Relaxed structures: Nb4AsP3

A uniaxial stress strained Nb4AsP3 along [010]. Positive strain is tensile. Indices refer to the conventional cell of the ordered crystal (Pmm2). On the tetragonal axes of the simpler crystal in which P and As aren't told apart, [010] is of the type <100>. The atoms and the rest of the lattice relaxed, so that the only stress is the imposed one.

Nb4AsP3 (Pmm2), -1.5% uniaxial strain along [010], relaxed in PBEsol (VASP):
{"group": "Pmm2", "cell": {"a": 3.307, "b": 3.355, "c": 11.436}, "sites": [["As", "1b", 0, 0.5, 0.8327], ["Nb", "1a", 0, 0, 0.4981], ["Nb", "1b", 0, 0.5, 0.2519], ["Nb", "1c", 0.5, 0, 0.7426], ["Nb", "1d", 0.5, 0.5, 0.007], ["P", "1a", 0, 0, 0.0868], ["P", "1c", 0.5, 0, 0.3324], ["P", "1d", 0.5, 0.5, 0.5789]]}

Nb4AsP3 (Pmm2), -0.75% uniaxial strain along [010], relaxed in PBEsol (VASP):
{"group": "Pmm2", "cell": {"a": 3.332, "b": 3.346, "c": 11.404}, "sites": [["As", "1b", 0, 0.5, 0.8327], ["Nb", "1a", 0, 0, 0.4981], ["Nb", "1b", 0, 0.5, 0.2522], ["Nb", "1c", 0.5, 0, 0.743], ["Nb", "1d", 0.5, 0.5, 0.0069], ["P", "1a", 0, 0, 0.0865], ["P", "1c", 0.5, 0, 0.3325], ["P", "1d", 0.5, 0.5, 0.5787]]}

Nb4AsP3 (Pmm2), +0.75% uniaxial strain along [010], relaxed in PBEsol (VASP):
{"group": "Pmm2", "cell": {"a": 3.329, "b": 3.383, "c": 11.348}, "sites": [["As", "1c", 0.5, 0, 0.1673], ["Nb", "1a", 0, 0, 0.5019], ["Nb", "1b", 0, 0.5, 0.2562], ["Nb", "1c", 0.5, 0, 0.7475], ["Nb", "1d", 0.5, 0.5, 0.9933], ["P", "1a", 0, 0, 0.9143], ["P", "1b", 0, 0.5, 0.6673], ["P", "1d", 0.5, 0.5, 0.4217]]}

Nb4AsP3 (Pmm2), +1.5% uniaxial strain along [010], relaxed in PBEsol (VASP):
{"group": "Pmm2", "cell": {"a": 3.32, "b": 3.408, "c": 11.322}, "sites": [["As", "1c", 0.5, 0, 0.1673], ["Nb", "1a", 0, 0, 0.5018], ["Nb", "1b", 0, 0.5, 0.2558], ["Nb", "1c", 0.5, 0, 0.7473], ["Nb", "1d", 0.5, 0.5, 0.9935], ["P", "1a", 0, 0, 0.9147], ["P", "1b", 0, 0.5, 0.6673], ["P", "1d", 0.5, 0.5, 0.4219]]}

Nb4AsP3 (Pmm2), +1.5% uniaxial strain along [010], other dimensions held, relaxed in PBEsol (VASP):
{"group": "Pmm2", "cell": {"a": 3.338, "b": 3.408, "c": 11.375}, "sites": [["As", "1c", 0.5, 0, 0.1674], ["Nb", "1a", 0, 0, 0.5019], ["Nb", "1b", 0, 0.5, 0.256], ["Nb", "1c", 0.5, 0, 0.7474], ["Nb", "1d", 0.5, 0.5, 0.9934], ["P", "1a", 0, 0, 0.9144], ["P", "1b", 0, 0.5, 0.6673], ["P", "1d", 0.5, 0.5, 0.4217]]}
